Relaxed structures: ZnHgSSe

In ZnHgSSe, one Hg atom in 8 was replaced by Al, Cu or In. All runs used one cell of 32 atoms, in which the atoms and the lattice relaxed.

Al substituting for Hg in ZnHgSSe (Pmm2), 1 in 8, relaxed in r2SCAN (VASP):
{"group": "Fmm2", "cell": {"a": 16.173, "b": 16.405, "c": 11.653}, "sites": [["Al", "4a", 0, 0, 0.0066], ["Hg", "4a", 0, 0, 0.5081], ["Hg", "8b", 0.25, 0.25, 0.0071], ["Hg", "8c", 0, 0.2462, 0.5047], ["Hg", "8d", 0.2463, 0, 0.5087], ["S", "8c", 0, 0.113, 0.123], ["S", "8c", 0, 0.1252, 0.642], ["S", "16e", 0.2467, 0.1243, 0.6413], ["Se", "8d", 0.1162, 0, 0.8755], ["Se", "8d", 0.1249, 0, 0.3584], ["Se", "16e", 0.1247, 0.2467, 0.3573], ["Zn", "16e", 0.1231, 0.1258, 0.7493], ["Zn", "16e", 0.1262, 0.1224, 0.2387]]}

Al substituting for Hg in ZnHgSSe (Pmm2), 1 in 8, relaxed in PBEsol (VASP):
{"group": "Fmm2", "cell": {"a": 16.09, "b": 16.301, "c": 11.564}, "sites": [["Al", "4a", 0, 0, 0.0066], ["Hg", "4a", 0, 0, 0.5086], ["Hg", "8b", 0.25, 0.25, 0.0075], ["Hg", "8c", 0, 0.2482, 0.5048], ["Hg", "8d", 0.2479, 0, 0.5088], ["S", "8c", 0, 0.114, 0.1246], ["S", "8c", 0, 0.1258, 0.6403], ["S", "16e", 0.2471, 0.1245, 0.6406], ["Se", "8d", 0.1168, 0, 0.8736], ["Se", "8d", 0.1251, 0, 0.36], ["Se", "16e", 0.125, 0.247, 0.3581], ["Zn", "16e", 0.123, 0.1259, 0.7479], ["Zn", "16e", 0.1261, 0.1224, 0.2397]]}

Cu substituting for Hg in ZnHgSSe (Pmm2), 1 in 8, relaxed in r2SCAN (VASP):
{"group": "Fmm2", "cell": {"a": 15.971, "b": 16.236, "c": 11.662}, "sites": [["Cu", "4a", 0, 0, 0.011], ["Hg", "4a", 0, 0, 0.5074], ["Hg", "8b", 0.25, 0.25, 0.0069], ["Hg", "8c", 0, 0.2437, 0.0103], ["Hg", "8d", 0.2434, 0, 0.0032], ["S", "8c", 0, 0.1134, 0.1289], ["S", "8c", 0, 0.1266, 0.6374], ["S", "16e", 0.2492, 0.1239, 0.6398], ["Se", "8d", 0.1119, 0, 0.8696], ["Se", "8d", 0.1268, 0, 0.3614], ["Se", "16e", 0.124, 0.2488, 0.3588], ["Zn", "16e", 0.1227, 0.1232, 0.2407], ["Zn", "16e", 0.1237, 0.1233, 0.7473]]}

Cu substituting for Hg in ZnHgSSe (Pmm2), 1 in 8, relaxed in PBEsol (VASP):
{"group": "Fmm2", "cell": {"a": 15.888, "b": 16.139, "c": 11.563}, "sites": [["Cu", "4a", 0, 0, 0.0121], ["Hg", "4a", 0, 0, 0.5074], ["Hg", "8b", 0.25, 0.25, 0.0073], ["Hg", "8c", 0, 0.2446, 0.0105], ["Hg", "8d", 0.2439, 0, 0.0031], ["S", "8c", 0, 0.1135, 0.1278], ["S", "8c", 0, 0.1264, 0.6374], ["S", "16e", 0.2494, 0.1239, 0.6392], ["Se", "8d", 0.1115, 0, 0.8709], ["Se", "8d", 0.1266, 0, 0.3613], ["Se", "16e", 0.1241, 0.2491, 0.3591], ["Zn", "16e", 0.1223, 0.1236, 0.2401], ["Zn", "16e", 0.1241, 0.1225, 0.7474]]}

In substituting for Hg in ZnHgSSe (Pmm2), 1 in 8, relaxed in r2SCAN (VASP):
{"group": "Fmm2", "cell": {"a": 16.214, "b": 16.469, "c": 11.762}, "sites": [["Hg", "4a", 0, 0, 0.5064], ["Hg", "8b", 0.25, 0.25, 0.0067], ["Hg", "8c", 0, 0.2454, 0.5049], ["Hg", "8d", 0.2447, 0, 0.5104], ["In", "4a", 0, 0, 0.0051], ["S", "8c", 0, 0.1224, 0.1338], ["S", "8c", 0, 0.1243, 0.6408], ["S", "16e", 0.2484, 0.1252, 0.6401], ["Se", "8d", 0.1247, 0, 0.3583], ["Se", "8d", 0.1249, 0, 0.8648], ["Se", "16e", 0.1249, 0.2487, 0.3589], ["Zn", "16e", 0.1241, 0.1264, 0.7452], ["Zn", "16e", 0.1267, 0.1245, 0.2431]]}

In substituting for Hg in ZnHgSSe (Pmm2), 1 in 8, relaxed in PBEsol (VASP):
{"group": "Fmm2", "cell": {"a": 16.13, "b": 16.372, "c": 11.658}, "sites": [["Hg", "4a", 0, 0, 0.5071], ["Hg", "8b", 0.25, 0.25, 0.007], ["Hg", "8c", 0, 0.2468, 0.5053], ["Hg", "8d", 0.246, 0, 0.5103], ["In", "4a", 0, 0, 0.005], ["S", "8c", 0, 0.1231, 0.1346], ["S", "8c", 0, 0.1246, 0.6397], ["S", "16e", 0.2487, 0.1252, 0.6394], ["Se", "8d", 0.1248, 0, 0.3595], ["Se", "8d", 0.1254, 0, 0.8637], ["Se", "16e", 0.125, 0.2489, 0.3597], ["Zn", "16e", 0.1242, 0.1265, 0.7445], ["Zn", "16e", 0.1266, 0.1244, 0.2434]]}
